Relaxed structures: InBO3

In InBO3, every In atom was replaced by Al or Sc. Each began in the structure of InBO3, and the atoms and the lattice relaxed within its symmetry.

ScBO3 (R-3c), relaxed in LDA (Quantum ESPRESSO):
{"group": "R-3c", "cell": {"a": 4.722, "c": 14.994}, "sites": [["B", "6a", 0, 0, 0.25], ["O", "18e", 0, 0.291, 0.75], ["Sc", "6b", 0, 0, 0]]}

ScBO3 (R-3c), held on the lattice of InBO3, relaxed in PBEsol (VASP):
{"group": "R-3c", "cell": {"a": 4.856, "c": 15.446}, "sites": [["B", "6a", 0, 0, 0.25], ["O", "18e", 0, 0.2872, 0.25], ["Sc", "6b", 0, 0, 0]]}

ScBO3 (R-3c), held on the lattice of InBO3, relaxed in LDA (Quantum ESPRESSO):
{"group": "R-3c", "cell": {"a": 4.809, "c": 15.189}, "sites": [["B", "6a", 0, 0, 0.25], ["O", "18e", 0, 0.2879, 0.75], ["Sc", "6b", 0, 0, 0]]}
